Computed properties of Ba4ZnCuF12 (C2/m)

This crystal was derived from Ba2CuF6 (Cmce) by replacing 50% of the Cu by Cr in an ordered pattern, then replacing Cr by Zn.

How was it computed?
r2SCAN: meta-GGA DFT (VASP), gave the structure
HSE06: hybrid DFT (VASP), at the r2SCAN geometry
PBEsol: plane-wave DFT (GPAW), relaxed for itself

Computing times, on virtual CPUs of a shared Intel Xeon server
Method | k-points | One run
r2SCAN (VASP) | 6×6×5 | not given
r2SCAN (GPAW) | 6×6×5 | 49 min on 8 CPUs
PBEsol (GPAW) | 6×6×5 | 14 min on 8 CPUs
HSE12s (VASP) | 2×2×2 | not given
HSE06 (VASP) | 2×2×2 | not given
PBEsol+DMFT (w2dynamics) | 6×6×6 | not given
One run is the wall time to compute the 18-atom cell from scratch, at fixed geometry with those k-points, plus any analysis of its bands, orbitals and charges, which differs between methods. DMFT's k-points and times are for primitive cells, which can have fewer atoms, and one run covers its bands and all the iterations of its loop.

The spins were started parallel, and another order may lie lower.

Where are the atoms?
data_Ba4ZnCuF12
_symmetry_space_group_name_H-M 'C2/m'
_symmetry_Int_Tables_number 12
_cell_length_a 5.823
_cell_length_b 15.929
_cell_length_c 5.823
_cell_angle_alpha 90
_cell_angle_beta 90.02
_cell_angle_gamma 90
loop_
_atom_site_label
_atom_site_fract_x
_atom_site_fract_y
_atom_site_fract_z
F1 0 0.1216 0
F2 0 0.3832 0.5
F3 0.2519 0.25 0.2525
F4 0.6987 0 0.1945
F5 0.1941 0 0.301
Zn1 0 0 0
Cu1 0 0.5 0.5
Ba1 0 0.3492 0
Ba2 0 0.1493 0.5

What is known of its stability?
At 0 K, the machine-learned potential SevenNet-l3i5 finds a vibration that is very soft or unstable.

What does the calculation predict?
Property | Method and value
Band gap (eV) | r2SCAN gives 1.20, HSE06 gives 4.31, PBEsol gives 0.43
Formation energy (eV/atom) | r2SCAN gives −3.567, PBEsol gives −3.204
Spin moment per atom (μB) | r2SCAN gives 0.06, HSE06 gives 0.06, PBEsol gives 0.06
Volume per atom (Å³) | r2SCAN gives 15.00, PBEsol gives 14.94

In r2SCAN the valence edge is mainly Cu d and F p; the conduction edge is mainly Cu d. The hybrid HSE12s in the program VASP disagrees on the band gap, giving 6.17 eV. Dynamical mean-field theory (PBEsol+DMFT in w2dynamics; U = 9.4 eV and J = 0.98 eV on Cu d; a static U of 12 eV on F p) describes the paramagnet at 600 K. Such results depend on U and J, and a gap is typically 0.6 eV off. The paramagnet is an insulator, whose states are 6% Cu d just below the gap and 96% just above. It has a gap of about 5.5 eV and unscreened d moments of up to 1.0 μB.